Relaxed structures from a DFT study of Pb on Si's site in SiO2 (P3221)

They can include metastable forms and reference structures, such as a clean host or a free molecule. Learned potentials proposed many of the starting structures, and made any amorphous part.

A periodic cell (O48PbSi23), relaxed in r2SCAN:
72
Lattice="-4.9196 -8.521 0 -9.8392 0 0 0 0 -10.8317" pbc="T T T"
Si -13.429 -6.233 -10.809
Si -6.12 -1.981 -10.792
O -11.926 -5.974 -10.27
O -9.511 -1.933 -10.315
O -6.975 -5.963 -10.203
O -4.652 -1.733 -10.173
O -9.426 -6.683 -9.703
O -2.175 -2.526 -9.72
O -4.526 -6.686 -9.562
O -7.098 -2.518 -9.605
Si -10.925 -6.576 -9.145
Si -8.628 -2.482 -9.081
Si -6.016 -6.425 -8.974
Si -3.609 -2.23 -9.045
O -11.382 -8.081 -8.77
O -9.165 -3.914 -8.548
O -6.525 -7.818 -8.342
O -4.125 -3.585 -8.341
O -3.482 -1.092 -7.916
O -10.965 -5.625 -7.822
O -6.024 -5.272 -7.831
O -8.855 -1.519 -7.8
Si -10.034 -4.414 -7.266
Pb -12.608 -8.517 -7.217
Si -5.116 -4.105 -7.177
Si -2.532 0.001 -7.221
O -13.778 -6.995 -6.644
O -10.945 -3.247 -6.615
O -6.051 -2.896 -6.624
O -8.399 -7.424 -6.53
O -9.047 -4.934 -6.099
O -1.611 -0.704 -6.098
O -4.247 -4.601 -5.891
O -6.462 -0.439 -5.669
Si -10.937 -2.097 -5.469
Si -8.529 -6.29 -5.397
Si -3.71 -6.034 -5.359
Si -6.008 -1.946 -5.299
O -9.448 -1.836 -4.879
O -12.018 -6.007 -4.84
O -7.096 -5.995 -4.721
O -4.507 -1.846 -4.744
O -9.572 -6.789 -4.27
O -2.056 -2.564 -4.241
O -7.009 -2.55 -4.175
O -4.591 -6.584 -4.126
Si -11.039 -6.541 -3.651
Si -8.51 -2.288 -3.633
Si -3.509 -2.319 -3.575
Si -6.087 -6.458 -3.548
O -11.595 -7.884 -2.961
O -6.53 -7.892 -2.966
O -9.08 -3.661 -3.021
O -4.085 -3.665 -2.894
O -10.943 -5.429 -2.482
O -8.529 -1.138 -2.491
O -6.074 -5.351 -2.374
O -3.455 -1.161 -2.448
Si -10.003 -4.286 -1.855
Si -5.084 -4.236 -1.755
Si -7.607 0 -1.805
Si -2.542 -0.001 -1.807
O -8.374 -7.358 -1.171
O -10.99 -3.169 -1.234
O -13.449 -7.381 -1.121
O -6.023 -3.09 -1.131
O -9.006 -4.859 -0.715
O -4.164 -4.86 -0.586
O -6.679 -0.637 -0.646
O -1.616 -0.631 -0.645
Si -11.006 -2.062 -0.061
Si -8.427 -6.206 -0.039

A periodic cell (O48PbSi23, charge +2), relaxed in r2SCAN:
72
Lattice="-4.9196 -8.521 0 -9.8392 0 0 0 0 -10.8317" pbc="T T T"
Si -8.454 -6.431 -10.823
O -11.813 -5.823 -10.292
O -6.99 -6.276 -10.132
O -4.792 -1.784 -10.049
O -2.265 -2.586 -9.929
O -9.644 -1.626 -9.865
O -7.244 -2.728 -9.8
O -9.477 -6.887 -9.658
O -4.399 -6.488 -9.554
Si -10.968 -6.6 -9.135
Si -3.558 -2.144 -9.083
Si -5.932 -6.219 -8.974
Si -8.615 -2.604 -8.997
O -11.704 -8.035 -8.87
O -9.282 -3.989 -8.548
O -3.147 -0.83 -8.222
Pb -13.584 -8.314 -8.138
O -5.98 -7.623 -8.051
O -3.911 -3.368 -8.096
O -6.009 -4.951 -8.008
O -10.98 -5.743 -7.754
O -8.422 -1.738 -7.614
Si -7.198 -8.477 -7.217
Si -10.073 -4.511 -7.211
Si -4.965 -4.061 -7.106
O -8.157 -7.43 -6.5
O -10.976 -3.366 -6.535
O -5.814 -2.875 -6.37
O -4.121 -5.231 -6.271
O -1.322 -0.788 -6.236
O -8.996 -4.985 -6.111
O -12.961 -7.933 -6.001
O -6.676 -0.001 -5.932
Si -1.451 -2.216 -5.453
Si -8.396 -6.279 -5.376
Si -6.442 -1.693 -5.416
Si -13.286 -6.297 -5.255
O -2.978 -2.362 -4.96
O -7.838 -2.173 -4.848
O -11.863 -5.88 -4.694
O -6.959 -5.916 -4.731
O -5.321 -1.452 -4.289
O -9.421 -6.817 -4.247
O -4.525 -6.763 -4.178
O -10.338 -2.179 -4.168
Si -3.984 -2.172 -3.712
Si -10.837 -6.469 -3.551
Si -6.018 -6.534 -3.567
Si -8.834 -2.215 -3.587
O -4.319 -3.658 -3.151
O -6.603 -7.947 -3.084
O -11.501 -7.767 -2.879
O -8.645 -3.628 -2.823
O -8.555 -0.973 -2.592
O -3.399 -1.294 -2.501
O -10.677 -5.31 -2.448
O -5.945 -5.532 -2.309
Si -5.075 -4.256 -1.851
Si -2.535 -0.085 -1.882
Si -12.488 -8.478 -1.819
Si -9.668 -4.272 -1.744
O -8.42 -7.512 -1.182
O -5.991 -3.128 -1.193
O -13.371 -7.333 -1.066
O -10.516 -3.07 -1.099
O -4.026 -4.748 -0.707
O -6.727 -0.712 -0.669
O -1.536 -0.617 -0.722
O -8.838 -4.991 -0.573
Si -13.273 -6.082 -0.068
Si -6.175 -2.066 0.001
Si -10.931 -1.986 -0.014

A periodic cell (O48PbSi23, charge -2), relaxed in r2SCAN:
72
Lattice="-4.9196 -8.521 0 -9.8392 0 0 0 0 -10.8317" pbc="T T T"
Si -10.936 -1.952 -10.781
Si -6.106 -1.987 -10.828
O -11.901 -5.769 -10.376
O -4.605 -1.782 -10.254
O -6.935 -5.969 -10.236
O -9.496 -1.682 -10.144
O -9.405 -6.618 -9.804
O -4.503 -6.64 -9.594
O -7.079 -2.467 -9.643
O -2.141 -2.435 -9.639
Si -10.942 -6.54 -9.295
O -11.54 -7.975 -9.103
Si -3.618 -2.189 -9.05
Si -5.978 -6.419 -8.994
Si -8.536 -2.239 -8.934
O -9.134 -3.723 -8.542
O -6.547 -7.784 -8.344
O -4.144 -3.518 -8.308
O -3.571 -0.994 -7.973
O -10.875 -5.592 -7.944
O -6.007 -5.261 -7.855
O -8.515 -1.32 -7.668
Si -10.01 -4.361 -7.346
Si -7.487 -8.492 -7.239
Si -5.118 -4.103 -7.158
Pb -11.882 -8.447 -6.943
O -13.583 -7.04 -6.677
O -11.009 -3.274 -6.672
O -8.435 -7.406 -6.523
O -6.078 -2.949 -6.537
O -9.012 -4.893 -6.175
O -1.702 -0.749 -6.132
O -4.254 -4.615 -5.889
Si -11.005 -2.144 -5.5
Si -8.533 -6.231 -5.423
Si -3.682 -6.082 -5.434
Si -6.203 -2.327 -5.027
O -9.58 -1.955 -4.862
O -7.077 -6.056 -4.761
O -12.028 -5.886 -4.792
O -7.317 -1.175 -4.828
O -4.714 -1.814 -4.633
O -9.585 -6.654 -4.276
O -2.219 -2.6 -4.341
O -4.58 -6.61 -4.177
O -6.965 -3.295 -3.971
Si -8.351 -2.241 -3.794
Si -6.064 -6.516 -3.591
Si -11.041 -6.386 -3.616
Si -3.6 -2.322 -3.58
O -6.512 -7.961 -3.02
O -9.15 -3.504 -3.028
O -11.54 -7.742 -2.93
O -4.156 -3.676 -2.907
O -8.416 -1.144 -2.537
O -6.065 -5.473 -2.359
O -10.943 -5.284 -2.447
O -3.43 -1.191 -2.432
Si -12.457 -8.513 -1.85
Si -5.141 -4.285 -1.776
Si -9.948 -4.156 -1.846
Si -2.52 -0.007 -1.825
O -8.334 -7.319 -1.249
O -13.388 -7.42 -1.09
O -6.067 -3.164 -1.11
O -10.89 -3.086 -1.084
O -8.906 -4.804 -0.782
O -6.535 -0.657 -0.778
O -4.173 -4.883 -0.643
O -1.624 -0.572 -0.611
Si -8.379 -6.162 -0.107
Si -13.386 -6.219 0

A periodic cell (O48PbSi23, charge -1, atomic moments summing to 0.9 μB), relaxed in r2SCAN:
72
Lattice="-4.9196 -8.521 0 -9.8392 0 0 0 0 -10.8317" pbc="T T T"
Si -13.403 -6.221 -10.797
Si -6.161 -1.993 -10.76
O -11.883 -5.983 -10.304
O -9.503 -2.001 -10.346
O -6.961 -5.922 -10.18
O -4.677 -1.742 -10.177
O -2.198 -2.546 -9.77
O -9.388 -6.72 -9.709
O -7.13 -2.547 -9.583
O -4.512 -6.588 -9.536
Si -10.91 -6.677 -9.183
Si -8.673 -2.543 -9.06
Si -3.61 -2.209 -9.064
O -11.376 -8.17 -8.909
Si -5.994 -6.343 -8.933
O -9.2 -4.021 -8.615
O -6.491 -7.739 -8.301
O -4.107 -3.533 -8.295
O -3.434 -1.03 -7.992
O -10.957 -5.738 -7.838
O -6.047 -5.161 -7.82
O -8.991 -1.654 -7.782
Si -10.043 -4.507 -7.31
Pb -12.693 -8.511 -7.222
Si -7.399 -8.52 -7.223
Si -5.124 -4.016 -7.132
O -4.098 -6.872 -6.649
O -10.966 -3.359 -6.627
O -6.044 -2.79 -6.604
O -8.349 -7.483 -6.454
O -9.026 -4.985 -6.145
O -1.577 -0.784 -6.144
O -4.276 -4.499 -5.828
Si -10.917 -2.179 -5.512
O -6.461 -0.354 -5.542
Si -8.527 -6.309 -5.379
Si -3.758 -5.979 -5.379
Si -5.996 -1.846 -5.262
O -12.05 -5.982 -4.866
O -9.437 -1.933 -4.905
O -7.117 -5.975 -4.669
O -4.473 -1.805 -4.735
O -9.596 -6.779 -4.268
O -2.045 -2.603 -4.266
O -4.582 -6.513 -4.087
O -6.968 -2.535 -4.138
Si -11.08 -6.528 -3.686
Si -8.487 -2.297 -3.645
Si -3.485 -2.32 -3.586
Si -6.077 -6.435 -3.523
O -6.486 -7.889 -2.963
O -9.023 -3.668 -2.995
O -11.625 -7.834 -2.923
O -4.107 -3.634 -2.886
O -10.958 -5.393 -2.535
O -3.391 -1.167 -2.45
O -8.567 -1.107 -2.541
O -6.077 -5.349 -2.331
Si -9.997 -4.294 -1.874
Si -12.561 -8.52 -1.806
Si -2.493 -0.001 -1.806
Si -5.078 -4.226 -1.737
O -10.992 -3.17 -1.275
O -8.313 -7.355 -1.165
O -13.483 -7.407 -1.073
O -6.037 -3.122 -1.084
O -9.028 -4.891 -0.725
O -6.712 -0.686 -0.686
O -4.107 -4.85 -0.611
O -1.571 -0.632 -0.643
Si -10.996 -2.085 -0.083
Si -8.402 -6.204 -0.028

A periodic cell (O48PbSi23, charge +1, atomic moments summing to 0.8 μB), relaxed in r2SCAN:
72
Lattice="-4.9196 -8.521 0 -9.8392 0 0 0 0 -10.8317" pbc="T T T"
Si -10.938 -1.932 -10.776
O -7.098 -6.021 -10.221
O -11.899 -5.852 -10.228
O -4.82 -1.852 -10.06
O -7.263 -2.844 -9.964
O -2.265 -2.52 -9.848
O -9.614 -1.709 -9.825
O -9.528 -6.913 -9.676
O -4.572 -6.389 -9.629
Si -11.028 -6.669 -9.111
Si -6.075 -6.177 -9.022
Si -8.544 -2.702 -9.008
Si -3.623 -2.205 -9.05
O -11.738 -8.084 -8.828
O -9.248 -4.091 -8.597
O -6.392 -7.573 -8.232
O -3.924 -3.516 -8.16
O -3.388 -0.929 -8.084
Pb -13.656 -8.411 -7.994
O -6.094 -4.968 -7.952
O -10.977 -5.786 -7.738
O -8.214 -1.911 -7.637
Si -7.342 -8.485 -7.257
Si -10.031 -4.569 -7.245
Si -4.955 -4.158 -7.108
O -10.893 -3.383 -6.572
O -1.272 -0.786 -6.444
O -8.26 -7.597 -6.301
O -4.103 -5.353 -6.316
O -5.666 -2.928 -6.304
O -8.961 -5.061 -6.144
O -6.6 -0.061 -5.897
O -12.914 -8.07 -5.82
Si -1.336 -2.165 -5.56
Si -6.291 -1.716 -5.385
Si -13.244 -6.394 -5.282
Si -8.398 -6.317 -5.322
O -2.825 -2.297 -4.969
O -6.927 -5.958 -4.755
O -11.832 -5.897 -4.753
O -7.626 -2.26 -4.728
O -10.178 -2.024 -4.32
O -5.148 -1.39 -4.293
O -4.486 -6.775 -4.168
O -9.395 -6.7 -4.108
Si -3.83 -2.131 -3.718
Si -5.972 -6.51 -3.571
Si -8.752 -2.189 -3.592
Si -10.872 -6.41 -3.531
O -4.171 -3.627 -3.192
O -6.535 -7.894 -2.992
O -11.501 -7.719 -2.844
O -8.753 -3.605 -2.81
O -8.517 -0.965 -2.566
O -10.864 -5.192 -2.48
O -3.278 -1.275 -2.468
O -5.896 -5.435 -2.382
Si -4.989 -4.191 -1.913
Si -12.49 -8.436 -1.786
Si -9.831 -4.194 -1.757
Si -2.494 -0.029 -1.811
O -5.918 -3.021 -1.339
O -8.435 -7.466 -1.181
O -13.404 -7.307 -1.059
O -10.637 -2.955 -1.135
O -3.982 -4.695 -0.749
O -9.081 -4.972 -0.585
O -6.722 -0.672 -0.643
O -1.533 -0.521 -0.595
Si -6.18 -2.074 -0.061
Si -8.551 -6.363 -0.005
Si -3.523 -6.057 -0.033

A periodic cell (O48PbSi23, charge -1, atomic moments summing to 0.9 μB), relaxed in r2SCAN:
72
Lattice="-4.9196 -8.521 0 -9.8392 0 0 0 0 -10.8317" pbc="T T T"
Si -13.369 -6.21 -10.777
Si -6.171 -2.028 -10.77
O -11.844 -5.983 -10.289
O -6.902 -5.955 -10.178
O -9.536 -1.863 -10.151
O -4.689 -1.801 -10.178
O -9.332 -6.684 -9.677
O -2.206 -2.559 -9.742
O -7.146 -2.608 -9.619
O -4.457 -6.572 -9.494
Si -10.861 -6.679 -9.175
Si -8.642 -2.565 -8.984
Si -3.622 -2.217 -9.049
O -11.276 -8.193 -8.924
Si -5.955 -6.353 -8.91
O -9.265 -4.028 -8.626
O -6.448 -7.756 -8.285
O -4.083 -3.529 -8.241
O -3.464 -0.986 -8.032
O -10.957 -5.767 -7.81
O -6.025 -5.171 -7.801
O -8.761 -1.805 -7.593
Pb -12.724 -8.442 -7.313
Si -10.062 -4.513 -7.291
Si -7.414 -8.511 -7.234
Si -5.114 -4.024 -7.094
O -10.989 -3.37 -6.607
O -6.04 -2.804 -6.592
O -8.337 -7.45 -6.469
O -4.169 -6.909 -6.538
O -1.631 -0.812 -6.155
O -9.024 -4.969 -6.134
O -4.277 -4.507 -5.782
O -6.513 -0.328 -5.669
Si -10.978 -2.192 -5.489
Si -8.524 -6.296 -5.37
Si -3.772 -5.985 -5.309
Si -6.048 -1.799 -5.303
O -12.061 -5.961 -4.812
O -9.528 -1.904 -4.846
O -4.544 -1.744 -4.705
O -7.116 -5.982 -4.643
O -9.6 -6.77 -4.266
O -2.127 -2.618 -4.267
O -7.021 -2.461 -4.169
O -4.584 -6.509 -4.005
Si -11.07 -6.511 -3.651
Si -8.526 -2.265 -3.635
Si -3.56 -2.32 -3.58
Si -6.097 -6.465 -3.486
O -6.524 -7.93 -2.963
O -9.006 -3.661 -2.99
O -11.62 -7.833 -2.914
O -4.169 -3.656 -2.906
O -10.921 -5.389 -2.485
O -8.588 -1.092 -2.51
O -3.422 -1.207 -2.404
O -6.105 -5.403 -2.271
Si -12.553 -8.52 -1.791
Si -9.942 -4.289 -1.839
Si -2.515 -0.034 -1.785
Si -5.097 -4.26 -1.728
O -10.881 -3.15 -1.188
O -8.321 -7.372 -1.147
O -6.057 -3.147 -1.099
O -13.456 -7.405 -1.04
O -8.947 -4.885 -0.715
O -6.702 -0.707 -0.686
O -4.092 -4.853 -0.608
O -1.583 -0.638 -0.617
Si -8.351 -6.21 -0.017
Si -10.973 -2.059 -0.005

A periodic cell (O48PbSi23, charge -2), relaxed in r2SCAN:
72
Lattice="-4.9196 -8.521 0 -9.8392 0 0 0 0 -10.8317" pbc="T T T"
O -11.881 -6.15 -10.377
Si -6.24 -1.551 -10.386
O -6.957 -6.134 -10.255
O -9.51 -1.947 -10.25
O -4.599 -1.47 -10.196
O -9.357 -6.957 -9.881
O -2.199 -2.378 -9.779
O -4.509 -6.782 -9.744
Si -10.881 -6.976 -9.364
O -11.308 -8.515 -9.277
O -7.177 -2.367 -9.294
Si -5.955 -6.546 -9.062
Si -3.628 -2.076 -9.09
Si -8.742 -2.515 -8.907
O -9.248 -4.066 -8.657
O -4.187 -3.45 -8.461
O -6.356 -7.922 -8.306
O -10.84 -6.051 -7.987
O -5.935 -5.352 -7.987
O -3.484 -0.979 -7.921
O -9.127 -1.714 -7.599
Si -10.064 -4.727 -7.417
Pb -13.054 -8.283 -7.304
Si -5.002 -4.221 -7.296
Si -2.374 -0.099 -7.169
O -11.06 -3.657 -6.702
O -5.959 -3.232 -6.478
O -3.918 -4.946 -6.352
O -7.997 -7.472 -6.318
O -9.011 -5.114 -6.25
O -1.629 -1.072 -6.153
O -6.531 -0.626 -6.045
Si -11.033 -2.498 -5.561
O -4.345 -7.483 -5.491
Si -6.057 -1.983 -5.424
Si -8.399 -6.282 -5.336
Si -3.737 -6.066 -5.178
O -9.599 -2.278 -4.876
O -11.974 -6.04 -4.837
O -4.573 -1.837 -4.773
O -7.124 -5.721 -4.528
O -2.249 -2.935 -4.379
O -9.506 -6.811 -4.291
O -7.04 -2.502 -4.217
O -4.54 -5.514 -3.876
Si -10.98 -6.563 -3.686
Si -8.539 -2.333 -3.677
Si -3.515 -2.224 -3.641
Si -6.008 -5.931 -3.37
O -11.526 -7.92 -3.017
O -2.967 -0.858 -2.978
O -6.113 -7.46 -2.844
O -8.923 -3.657 -2.842
O -8.65 -1.034 -2.703
O -10.864 -5.437 -2.521
O -4.206 -3.091 -2.48
O -6.22 -4.909 -2.143
Si -7.152 -8.357 -2.003
Si -12.598 -8.496 -1.949
Si -9.956 -4.313 -1.811
O -13.47 -7.255 -1.359
O -8.247 -7.345 -1.376
Si -5.166 -3.882 -1.431
O -10.96 -3.199 -1.208
O -6.88 -0.639 -0.753
O -1.476 -0.619 -0.805
O -9.042 -4.95 -0.65
O -4.103 -4.776 -0.557
O -6.092 -2.946 -0.568
Si -8.385 -6.319 -0.137
Si -13.399 -6.222 -0.111
Si -10.96 -2.027 -0.09

A periodic cell (O108PbSi53), relaxed in r2SCAN:
162
Lattice="7.3794 -4.2605 -10.8317 0 8.521 -10.8317 7.3794 4.2605 10.8317" pbc="T T T"
O 8.363 5.769 -17.445
O 5.785 3.591 -16.922
Si 6.303 2.199 -16.294
O 7.787 2.431 -15.682
O 7.71 6.183 -14.927
Si 11.119 6.291 -14.486
Si 8.734 1.961 -14.447
Si 6.211 6.335 -14.353
O 8.141 0.613 -13.796
O 10.602 4.925 -13.813
O 5.714 4.933 -13.742
O 8.761 3.124 -13.324
O 11.178 7.423 -13.329
O 6.22 7.46 -13.196
Si 9.681 4.274 -12.661
Si 7.196 0 -12.638
Si 4.777 4.264 -12.609
O 6.261 1.14 -11.986
O 8.741 5.402 -11.995
O 3.798 5.36 -11.945
O 8.14 -0.615 -11.479
O 10.624 3.645 -11.507
O 5.722 3.653 -11.452
O 13.094 7.849 -11.533
O 3.221 7.857 -11.461
O 8.17 7.919 -11.467
Si 6.23 2.262 -10.82
Si 3.739 6.491 -10.788
Si 8.687 6.526 -10.836
O 7.707 2.472 -10.212
O 5.202 6.728 -10.156
O 10.15 6.763 -10.199
O 10.168 1.751 -9.705
O 7.684 6.017 -9.676
O 12.619 5.995 -9.716
O 7.79 -2.432 -9.592
O 5.235 1.799 -9.636
O 2.744 5.992 -9.604
Si 1.208 6.044 -9.108
Si 11.177 6.27 -9.053
Si 6.305 -2.199 -8.981
Si 3.776 2.034 -8.991
Si 8.719 2.001 -9.045
Si 6.237 6.257 -9.01
O 3.394 9.038 -8.749
O 8.204 0.639 -8.351
O 10.668 4.892 -8.395
O 8.217 9.145 -8.389
O 13.168 9.19 -8.353
O 5.726 4.884 -8.335
O 8.781 3.143 -7.905
O 6.336 7.39 -7.866
O 11.286 7.405 -7.909
O 6.309 -1.061 -7.829
O 3.825 3.164 -7.832
O 0.983 7.011 -7.828
Si 7.209 0.116 -7.187
Si 4.747 4.318 -7.182
Si 9.728 4.264 -7.246
Pb 2.169 8.522 -7.225
Si 7.282 8.522 -7.221
Si 12.226 8.522 -7.222
O 6.251 1.302 -6.658
O 11.205 1.097 -6.612
O 13.689 5.322 -6.615
O 8.805 5.413 -6.596
O 3.809 5.504 -6.596
O 6.337 9.655 -6.578
O 11.287 9.639 -6.535
O 0.823 3.621 -6.091
O 10.654 3.617 -6.094
O 8.213 7.898 -6.051
O 3.288 -0.631 -6.047
O 5.634 3.729 -5.963
O 8.064 -0.356 -5.885
O 3.393 8.004 -5.698
Si 11.156 2.226 -5.452
Si 3.798 -2.009 -5.39
Si 1.34 2.26 -5.397
Si 6.204 2.326 -5.403
Si 8.771 6.52 -5.422
Si 8.588 -1.785 -5.335
Si 3.842 6.502 -5.314
O 10.123 -1.731 -4.838
O 7.672 2.538 -4.766
O 12.616 2.46 -4.809
O 5.352 6.635 -4.782
O 10.248 6.753 -4.814
O 5.239 -1.734 -4.727
O 2.79 2.509 -4.738
O 10.14 1.747 -4.291
O 12.697 6.003 -4.258
O 5.202 10.314 -4.286
O 5.239 1.736 -4.246
O 2.846 5.925 -4.169
O 7.821 5.985 -4.227
O 10.149 10.278 -4.245
Si 3.792 1.988 -3.578
Si 8.694 2.009 -3.627
Si 13.61 1.998 -3.623
Si 6.345 6.165 -3.609
Si 11.228 6.246 -3.628
Si 8.687 10.515 -3.607
O 8.177 0.623 -2.975
O 13.103 0.607 -2.991
O 5.801 4.786 -2.989
O 10.685 4.875 -2.975
O 8.17 9.123 -2.975
O 3.246 0.613 -2.938
O 8.813 3.118 -2.454
O 13.639 3.121 -2.459
O 11.272 7.367 -2.464
O 3.896 3.095 -2.403
O 6.359 7.28 -2.445
O 8.741 11.639 -2.447
Si 2.302 -0.014 -1.783
Si 7.241 0.047 -1.788
Si 12.157 -0.003 -1.833
Si 4.836 4.26 -1.805
Si 9.751 4.26 -1.805
Si 7.24 8.473 -1.823
O 6.361 1.241 -1.167
O 3.896 5.425 -1.207
O 8.814 5.403 -1.156
O 6.219 9.582 -1.246
O 1.383 1.137 -1.122
O 11.273 1.154 -1.146
O 10.683 3.645 -0.634
O 5.802 3.734 -0.622
O 8.174 7.896 -0.635
Si 6.211 10.707 -0.089
Si 1.355 2.299 0.003
Si 11.229 2.274 0.018
Si 6.347 2.355 -0.002
Si 3.79 6.532 -0.033
Si 8.693 6.512 0.016
O 7.71 10.858 0.485
O 7.823 2.534 0.615
O 12.699 2.517 0.646
O 2.847 2.597 0.556
O 5.237 6.785 0.636
O 10.139 6.775 0.68
O 10.251 1.769 1.207
O 5.353 1.885 1.17
O 7.671 5.982 1.155
Si 3.843 2.019 1.701
Si 8.773 2 1.812
Si 6.203 6.194 1.792
O 8.064 8.875 2.273
O 5.634 4.79 2.351
O 10.655 4.904 2.483
O 3.809 3.016 2.984
O 8.803 3.11 2.984
O 6.25 7.218 3.048
Si 4.747 4.202 3.571
Si 9.727 4.257 3.635
Si 7.208 8.404 3.576
O 8.781 5.379 4.295
O 5.725 3.638 4.725
Si 6.237 2.266 5.399
O 7.684 2.504 6.066
O 7.708 6.049 6.603

A periodic cell (O108PbSi53, charge -2), relaxed in r2SCAN:
162
Lattice="7.3794 -4.2605 -10.8317 0 8.521 -10.8317 7.3794 4.2605 10.8317" pbc="T T T"
O 8.576 5.663 -17.472
O 5.707 3.567 -16.901
Si 6.252 2.165 -16.296
O 7.666 2.312 -15.63
O 7.704 6.13 -14.977
Si 8.897 1.96 -14.587
Si 6.226 6.288 -14.391
Si 11.113 6.329 -14.437
O 8.055 0.697 -13.837
O 5.708 4.893 -13.769
O 10.644 4.977 -13.721
O 8.885 3.015 -13.298
O 11.217 7.462 -13.285
O 6.228 7.413 -13.225
Si 7.167 0.056 -12.708
Si 9.705 4.223 -12.653
Si 4.781 4.238 -12.622
O 6.187 1.127 -11.977
O 3.798 5.328 -11.973
O 8.709 5.313 -11.97
O 8.084 -0.596 -11.55
O 3.269 7.813 -11.567
O 10.666 3.653 -11.47
O 8.152 7.846 -11.471
O 13.121 7.896 -11.482
O 5.719 3.646 -11.445
Si 6.22 2.245 -10.824
Si 3.733 6.475 -10.82
Si 8.671 6.455 -10.834
O 7.701 2.442 -10.216
O 5.219 6.698 -10.213
O 10.136 6.716 -10.21
O 10.176 1.777 -9.665
O 2.756 5.965 -9.653
O 12.621 6.022 -9.692
O 7.782 -2.354 -9.64
O 5.241 1.805 -9.612
O 7.676 5.983 -9.645
O 3.108 9.138 -9.1
Si 6.334 -2.208 -8.969
Si 3.778 2.027 -8.983
Si 8.708 1.989 -9.039
Si 1.292 6.219 -8.965
Si 6.209 6.252 -9.026
Si 11.171 6.272 -9.049
O 10.659 4.899 -8.375
O 8.192 9.163 -8.396
O 13.158 9.184 -8.36
O 8.211 0.629 -8.337
O 5.677 4.914 -8.303
O 8.745 3.155 -7.914
O 6.302 7.415 -7.908
O 11.243 7.433 -7.93
O 6.315 -1.085 -7.8
O 3.819 3.149 -7.821
O 1.294 7.144 -7.703
Si 7.241 0.07 -7.163
Si 9.707 4.257 -7.244
Si 7.244 8.534 -7.246
Si 12.218 8.522 -7.227
Si 4.725 4.306 -7.148
Pb 2.856 8.505 -6.981
O 13.624 5.319 -6.655
O 11.172 1.075 -6.641
O 6.281 1.27 -6.646
O 8.785 5.398 -6.576
O 11.267 9.649 -6.553
O 6.307 9.652 -6.572
O 3.782 5.432 -6.483
O 10.621 3.584 -6.098
O 0.835 3.654 -6.117
O 8.179 7.897 -6.09
O 3.261 -0.63 -6.045
O 5.663 3.698 -5.971
O 8.084 -0.408 -5.873
Si 11.137 2.19 -5.472
Si 3.782 -2.011 -5.398
Si 8.622 -1.89 -5.406
Si 1.331 2.293 -5.42
Si 6.217 2.294 -5.398
Si 8.704 6.527 -5.425
Si 3.664 6.127 -5.006
O 10.112 -1.688 -4.757
O 12.598 2.418 -4.838
O 2.801 2.467 -4.787
O 10.145 6.775 -4.761
O 2.562 7.283 -4.81
O 5.221 -1.753 -4.732
O 7.675 2.519 -4.739
O 5.172 6.657 -4.693
O 5.234 1.715 -4.256
O 10.135 1.72 -4.293
O 12.575 5.933 -4.327
O 7.699 6.027 -4.269
O 5.192 10.329 -4.266
O 10.126 10.291 -4.251
O 2.909 5.183 -3.917
Si 3.78 1.974 -3.599
Si 8.696 1.964 -3.611
Si 13.602 2.024 -3.635
Si 6.255 6.224 -3.586
Si 11.169 6.224 -3.631
Si 8.667 10.54 -3.61
O 3.213 0.594 -2.993
O 8.186 0.582 -2.96
O 13.139 0.629 -2.967
O 5.774 4.822 -2.969
O 10.615 4.851 -2.985
O 8.162 9.143 -2.977
O 13.58 3.163 -2.5
O 11.271 7.328 -2.455
O 8.695 11.671 -2.459
O 3.923 3.026 -2.386
O 8.815 3.06 -2.422
O 6.329 7.349 -2.43
Si 2.3 -0.004 -1.796
Si 7.234 -0.005 -1.791
Si 12.199 0.029 -1.799
Si 4.809 4.244 -1.808
Si 9.725 4.232 -1.79
Si 7.252 8.509 -1.798
O 6.368 1.194 -1.159
O 3.895 5.394 -1.153
O 8.786 5.379 -1.155
O 6.316 9.65 -1.163
O 1.431 1.166 -1.113
O 11.299 1.189 -1.133
O 5.839 3.72 -0.674
O 8.197 7.874 -0.654
O 10.672 3.659 -0.609
Si 6.327 2.338 -0.019
Si 11.237 2.293 0.045
Si 1.364 2.373 -0.025
Si 3.798 6.525 -0.008
Si 8.701 6.498 0.012
Si 6.277 10.779 0
O 2.841 2.842 0.46
O 7.808 2.528 0.601
O 5.254 6.779 0.644
O 7.727 11.009 0.629
O 12.683 2.54 0.695
O 10.152 6.744 0.67
O 5.31 1.928 1.137
O 10.232 1.773 1.207
O 7.687 5.969 1.155
Si 3.741 2.038 1.574
Si 8.754 2.013 1.802
Si 6.223 6.2 1.8
O 8.08 8.996 2.283
O 5.642 4.804 2.36
O 10.65 4.898 2.489
O 3.803 3 2.919
O 8.782 3.124 2.974
O 6.302 7.243 3.025
Si 4.712 4.175 3.531
Si 7.229 8.469 3.548
Si 9.707 4.267 3.637
O 8.753 5.391 4.279
O 5.69 3.627 4.704
Si 6.205 2.271 5.401
O 7.664 2.507 6.049
O 7.7 6.088 6.583
